Relaxed structures: Au4In3Sn3

The amount of Pt in Au4In3Sn3 was varied, by putting it in place of one Au atom (site 4 of 4) in cells of 30 and 10 atoms. In each cell the atoms and the lattice relaxed.

Au4In3Sn3 (P3m1), relaxed in BEEF-vdW (VASP):
{"group": "P3m1", "cell": {"a": 4.668, "c": 13.64}, "sites": [["Au", "1a", 0, 0, 0.0001], ["Au", "1a", 0, 0, 0.7843], ["Au", "1c", "2/3", "1/3", 0.2871], ["Au", "1c", "2/3", "1/3", 0.4997], ["In", "1a", 0, 0, 0.2149], ["In", "1a", 0, 0, 0.5678], ["In", "1c", "2/3", "1/3", 0.0731], ["Sn", "1b", "1/3", "2/3", 0.3905], ["Sn", "1b", "1/3", "2/3", 0.8995], ["Sn", "1c", "2/3", "1/3", 0.7134]]}

Pt substituting for Au (site 4 of 4) in Au4In3Sn3 (P3m1), 8.33% Pt, relaxed in r2SCAN (our DFT code):
{"group": "P31m", "cell": {"a": 7.808, "c": 13.309}, "sites": [["Au", "1a", 0, 0, 0.5014], ["Au", "2b", "1/3", "2/3", 0.2865], ["Au", "2b", "1/3", "2/3", 0.4972], ["Au", "3c", 0, 0.3321, 0], ["Au", "3c", 0, 0.3336, 0.786], ["In", "1a", 0, 0, 0.0801], ["In", "2b", "1/3", "2/3", 0.0755], ["In", "3c", 0, 0.3267, 0.2151], ["In", "3c", 0, 0.3352, 0.5693], ["Pt", "1a", 0, 0, 0.2897], ["Sn", "1a", 0, 0, 0.7122], ["Sn", "2b", "1/3", "2/3", 0.7115], ["Sn", "3c", 0, 0.6674, 0.8998], ["Sn", "3c", 0, 0.6757, 0.3852]]}

Pt substituting for Au (site 4 of 4) in Au4In3Sn3 (P3m1), 8.33% Pt, relaxed in PBEsol (our DFT code):
{"group": "P31m", "cell": {"a": 7.764, "c": 13.217}, "sites": [["Au", "1a", 0, 0, 0.5011], ["Au", "2b", "1/3", "2/3", 0.287], ["Au", "2b", "1/3", "2/3", 0.4969], ["Au", "3c", 0, 0.332, 0.9994], ["Au", "3c", 0, 0.3337, 0.7865], ["In", "1a", 0, 0, 0.08], ["In", "2b", "1/3", "2/3", 0.0755], ["In", "3c", 0, 0.3268, 0.2148], ["In", "3c", 0, 0.3352, 0.5693], ["Pt", "1a", 0, 0, 0.2904], ["Sn", "1a", 0, 0, 0.7126], ["Sn", "2b", "1/3", "2/3", 0.7118], ["Sn", "3c", 0, 0.6672, 0.8989], ["Sn", "3c", 0, 0.6749, 0.3861]]}

Pt substituting for Au (site 4 of 4) in Au4In3Sn3 (P3m1), 8.33% Pt, relaxed in BEEF-vdW (VASP):
{"group": "P31m", "cell": {"a": 8.062, "c": 13.588}, "sites": [["Au", "1a", 0, 0, 0.5023], ["Au", "2b", "1/3", "2/3", 0.2869], ["Au", "2b", "1/3", "2/3", 0.4985], ["Au", "3c", 0, 0.3311, 0.0013], ["Au", "3c", 0, 0.3338, 0.7857], ["In", "1a", 0, 0, 0.0805], ["In", "2b", "1/3", "2/3", 0.0744], ["In", "3c", 0, 0.3262, 0.2175], ["In", "3c", 0, 0.3351, 0.5681], ["Pt", "1a", 0, 0, 0.29], ["Sn", "1a", 0, 0, 0.7144], ["Sn", "2b", "1/3", "2/3", 0.7135], ["Sn", "3c", 0, 0.6673, 0.8971], ["Sn", "3c", 0, 0.6781, 0.3828]]}

Pt substituting for Au (site 4 of 4) in Au4In3Sn3 (P3m1), 8.33% Pt, relaxed in HSE06 (our DFT code):
{"group": "P31m", "cell": {"a": 7.813, "c": 13.307}, "sites": [["Au", "1a", 0, 0, 0.501], ["Au", "2b", "1/3", "2/3", 0.2872], ["Au", "2b", "1/3", "2/3", 0.497], ["Au", "3c", 0, 0.3322, 0.9992], ["Au", "3c", 0, 0.3335, 0.7863], ["In", "1a", 0, 0, 0.0802], ["In", "2b", "1/3", "2/3", 0.0759], ["In", "3c", 0, 0.3262, 0.215], ["In", "3c", 0, 0.3351, 0.5698], ["Pt", "1a", 0, 0, 0.2901], ["Sn", "1a", 0, 0, 0.712], ["Sn", "2b", "1/3", "2/3", 0.7115], ["Sn", "3c", 0, 0.6672, 0.8995], ["Sn", "3c", 0, 0.676, 0.3851]]}

Pt substituting for Au (site 4 of 4) in Au4In3Sn3 (P3m1), 25% Pt, relaxed in r2SCAN (our DFT code):
10
Lattice="4.4585 0 0 -2.2293 -3.8612 0 0 0 -13.3669" pbc="T T T"
Sn 0 -2.574 -12.075
Au 0 0 -10.521
Sn 2.229 -1.287 -9.492
In 0 0 -7.603
Au 2.229 -1.287 -6.636
Sn 0 -2.574 -5.001
Pt 2.229 -1.287 -3.863
In 0 0 -2.91
In 2.229 -1.287 -1.109
Au 0 0 -0.011

Pt substituting for Au (site 4 of 4) in Au4In3Sn3 (P3m1), 25% Pt, relaxed in PBEsol (our DFT code):
10
Lattice="4.4335 0 0 -2.2168 -3.8396 0 0 0 -13.2846" pbc="T T T"
Sn 0 -2.56 -11.985
Au 0 0 -10.464
Sn 2.217 -1.28 -9.437
In 0 0 -7.558
Au 2.217 -1.28 -6.591
Sn 0 -2.56 -4.992
Pt 2.217 -1.28 -3.845
In 0 0 -2.885
In 2.217 -1.28 -1.097
Au 0 0 -0.003

Pt substituting for Au (site 4 of 4) in Au4In3Sn3 (P3m1), 25% Pt, relaxed in BEEF-vdW (VASP):
10
Lattice="4.5853 0 0 -2.2927 -3.971 0 0 0 -13.683" pbc="T T T"
Sn 0 -2.647 -12.341
Au 0 0 -10.778
Sn 2.293 -1.324 -9.735
In 0 0 -7.779
Au 2.293 -1.324 -6.785
Sn 0 -2.647 -5.081
Pt 2.293 -1.324 -3.946
In 0 0 -3.009
In 2.293 -1.324 -1.131
Au 0 0 -0.037

Pt substituting for Au (site 4 of 4) in Au4In3Sn3 (P3m1), 25% Pt, relaxed in HSE06 (our DFT code):
10
Lattice="4.4592 0 0 -2.2296 -3.8618 0 0 0 -13.3615" pbc="T T T"
Sn 0 -2.575 -12.067
Au 0 0 -10.521
Sn 2.23 -1.287 -9.484
In 0 0 -7.605
Au 2.23 -1.287 -6.629
Sn 0 -2.575 -4.992
Pt 2.23 -1.287 -3.868
In 0 0 -2.914
In 2.23 -1.287 -1.117
Au 0 0 -0.001
